Relaxed structures: Ag3In2BiO6

One point defect at a time was put into Ag3In2BiO6: O vacancy (site 2 of 2); Ag vacancy (site 2 of 2); Bi interstitial. The perfect cell has 36 atoms. Its lattice was held, and the atoms relaxed.

A neutral O vacancy (site 2 of 2) in Ag3In2BiO6 (C2/m), 36-atom cell, relaxed in PBEsol:
35
Lattice="-1.7019 -4.8967 6.2932 3.3897 3.9222 6.2932 -6.7891 3.9197 6.2998" pbc="T T T"
O 0.015 -0.008 2.118
In -1.711 -0.974 3.171
In -0.011 1.969 3.171
O -1.639 0.946 4.232
Ag -0.154 -2.171 6.28
Ag -3.274 -1.746 6.344
Ag -5.106 0.971 6.325
Ag -1.83 1.056 6.326
Ag 1.803 1.219 6.28
Ag -0.125 3.709 6.344
Ag -6.643 3.835 6.307
Ag -3.394 3.937 6.325
O -0.039 -2.079 8.323
O 1.781 1.073 8.323
O -3.25 -1.8 8.397
O -5.076 0.923 8.409
O -1.908 1.101 8.425
O -0.066 3.714 8.397
O -3.337 3.935 8.409
Bi -0.018 0.01 9.419
In -3.411 0.046 9.62
In -1.746 2.931 9.62
Bi -5.112 2.951 9.622
O -5.149 -0.939 10.533
O -6.945 1.845 10.532
O -1.761 4.928 10.533
O -5.071 5.092 10.532
O -1.754 -1.06 10.588
O 0.041 2.049 10.588
Ag -3.179 1.835 12.063
O -3.515 2.03 14.466
In -5.08 1.01 15.645
Bi -1.737 1.003 15.576
In -3.415 3.894 15.645
O -5.005 2.89 16.794

A neutral Ag vacancy (site 2 of 2) in Ag3In2BiO6 (C2/m), 36-atom cell, relaxed in PBEsol:
35
Lattice="-1.7019 -4.8967 6.2932 3.3897 3.9222 6.2932 -6.7891 3.9197 6.2998" pbc="T T T"
O -0.092 0.05 2.048
In -1.695 -0.972 3.148
In -0.002 1.96 3.148
O -1.611 0.927 4.247
Ag -1.736 -4.803 6.278
Ag -3.21 -1.908 6.287
Ag -1.602 0.999 6.311
Ag 1.642 1.17 6.302
Ag -0.097 3.784 6.288
O -3.28 -1.908 8.331
O 0.001 3.819 8.347
O 0.014 -2.086 8.36
O -5.097 0.936 8.427
O -1.78 1.071 8.367
O 1.768 1.053 8.351
O -3.347 3.953 8.354
In -3.421 0.003 9.394
Bi -0.007 0.003 9.441
Bi -5.095 2.892 9.419
In -1.706 2.968 9.486
In -3.387 5.862 9.494
Bi -0.047 5.857 9.469
O -1.826 -1.023 10.521
O -5.095 -0.917 10.535
O -6.885 1.915 10.541
O -3.325 1.914 10.539
O 0.016 2.065 10.531
O -1.741 4.878 10.461
O -5.112 5.029 10.557
Ag -5.007 -0.819 12.591
Ag -6.866 1.812 12.601
Ag -3.453 1.873 12.591
O -3.482 2.004 14.643
In -3.379 3.933 15.695
O -4.984 2.92 16.815

A neutral Bi interstitial in Ag3In2BiO6 (C2/m), 36-atom cell, relaxed in PBEsol:
37
Lattice="-1.7019 -4.8967 6.2932 3.3897 3.9222 6.2932 -6.7891 3.9197 6.2998" pbc="T T T"
O -0.265 0.153 1.966
In -1.703 -0.975 3.177
In -0.007 1.962 3.177
Bi -3.374 1.948 3.392
O -1.404 0.811 4.319
Ag -1.701 0.982 6.295
Ag -0.422 -2.352 6.358
Ag 1.826 1.541 6.358
Bi -5.111 2.951 7.94
O -0.035 -2.209 8.342
O -5.128 0.678 8.27
O 1.895 1.135 8.342
O -1.998 1.153 8.272
O -3.151 4.101 8.27
O -3.387 -1.958 8.414
O 0.002 3.912 8.414
Bi -0.027 0.016 9.198
In -3.394 0.001 9.414
In -1.698 2.938 9.414
O -1.715 -0.975 10.47
O -5.068 -0.724 10.542
O -0.013 1.973 10.47
O -1.907 4.751 10.542
O -7.038 1.782 10.62
O -3.135 1.81 10.626
O -5.062 5.204 10.62
Bi -5.078 2.932 10.951
Ag 1.17 -0.676 12.421
Ag -4.682 -0.58 12.526
Ag -1.839 4.344 12.526
Ag -1.697 -0.961 12.589
Ag -0.016 1.95 12.589
Ag -2.882 1.664 12.757
O -3.357 1.938 14.808
In -5.094 0.995 15.738
In -3.408 3.914 15.738
O -5.146 2.971 16.669
